Computed properties of KIn3Br4 (Cmmm)

KIn3Br4 was modelled from TlIn3Br4 (Cmmm) by replacing Tl by K.

Structure relaxed by r2SCAN in our DFT code. Also run on that structure: the hybrid HSE06 (VASP). Relaxed separately: PBEsol (our DFT code) and the machine-learned potential MACE-MPA-0.

Computing times, on virtual CPUs of a shared AMD EPYC server
Method | k-points | One run
r2SCAN (our DFT code) | 4×4×6 | 42 s on 1 CPU
PBEsol (our DFT code) | 4×4×6 | 25 s on 1 CPU
MN15-L (VASP) | 4×4×6 | not given
r2SCAN+SOC (our DFT code) | 4×4×6 | 43 s on 2 CPUs
HSE06 (VASP) | 2×2×3 | not given
DD-RSH-CAM (our DFT code) | 2×2×3 | 44 s on 1 CPU
MACE-MPA-0 | n/a | under 1 s on 1 CPU
One run is the wall time to compute the 8-atom cell from scratch, at fixed geometry with those k-points, plus any analysis of its bands, orbitals and charges, which differs between methods. One run of DD-RSH-CAM (our DFT code) leaves out the run for its permittivity.

The formation energy's elemental references include the Br2 molecule.

The crystal is orthorhombic (Cmmm). Its primitive cell in POSCAR format:
KIn3Br4
1.0
4.7005 -6.6286 0
4.7005 6.6286 0
0 0 4.6774
Br In K
4 3 1
Direct
0.2464 0.2464 0.5
0.7536 0.7536 0.5
0.7522 0.2478 0
0.2478 0.7522 0
0.5 0.5 0
0 0.5 0.5
0.5 0 0.5
0 0 0

K has 6 Br at 3.29 Å; In has 6 Br at 3.31 to 3.34 Å.

At 0 K, r2SCAN finds it unstable, with imaginary vibration at the zone centre (down to 33i cm⁻¹).

Property | r2SCAN | HSE06 | PBEsol | MACE-MPA-0
Band gap (eV) | 1.66 | 2.01 | 1.11 | n/a
Formation energy (eV/atom) | −1.118 | n/a | −0.971 | −1.071
Volume per atom (Å³) | 36.43 | n/a | 34.57 | 38.24
Bulk modulus (GPa) | n/a | n/a | 20 | 18
Mean electronic permittivity | 4.68 | n/a | n/a | n/a
Shear modulus (GPa) | n/a | n/a | 7 | 7
Debye temperature from elasticity (K) | n/a | n/a | 128 | 131
Highest TO phonon at Γ (cm⁻¹) | 120 | n/a | 120 | 104

In r2SCAN the gap is nearly direct; the valence edge is mainly Br p and In s; the conduction edge is mainly In p.